Computed properties of Ni3PdIn2 (I4mm)

This crystal was derived from Ni3AuIn2 (I4mm; itself made from CuAuSn by substitution) by replacing Au by Pd.

VASP relaxed the cell in PBEsol, with PBE PAW potentials (Ni, Pd, In_d), a 450 eV cutoff, Gaussian smearing of 0.1 eV. A copy was also relaxed with the machine-learned potential SevenNet-0.

Computing times, on virtual CPUs of a shared server
Method | k-points | One run
PBEsol (VASP) | 10×10×10 | 3.2 min on 1 CPU
r2SCAN (VASP) | 10×10×10 | 3.7 min on 4 CPUs
SevenNet-0 | n/a | under 1 s on 1 CPU
One run is the wall time to compute the 6-atom cell from scratch, at fixed geometry with those k-points, plus any analysis of its bands, orbitals and charges, which differs between methods.

A machine-learned potential finds that this structure, once disturbed, distorts and gains at least 43 meV per atom. The density of states is a broadened average over interpolated bands, and can be 20% or more from the value at the Fermi level itself. The properties listed below are for a state with no moment on Ni.

Property | Method and value
Formation energy (eV/atom) | PBEsol gives −0.131, SevenNet-0 gives −0.121
Volume per atom (Å³) | PBEsol gives 14.95, SevenNet-0 gives 15.70
Bulk modulus (GPa) | SevenNet-0 gives 113
Density of states at E_F (states/eV per atom) | PBEsol gives 0.52

It has no band gap in PBEsol, and the states at the Fermi level are mainly Ni d.

At 0 K, SevenNet-0 finds a vibration that is very soft or unstable.

{"space_group": "I4mm (No. 107)", "abc_angstrom": [3.795, 3.795, 12.463], "angles": [90, 90, 90], "sites": [["Ni", "4b", 0, 0.5, 0.0053], ["Ni", "2a", 0, 0, 0.1295], ["In", "2a", 0, 0, 0.3451], ["In", "2a", 0, 0, 0.6505], ["Pd", "2a", 0, 0, 0.8643]]}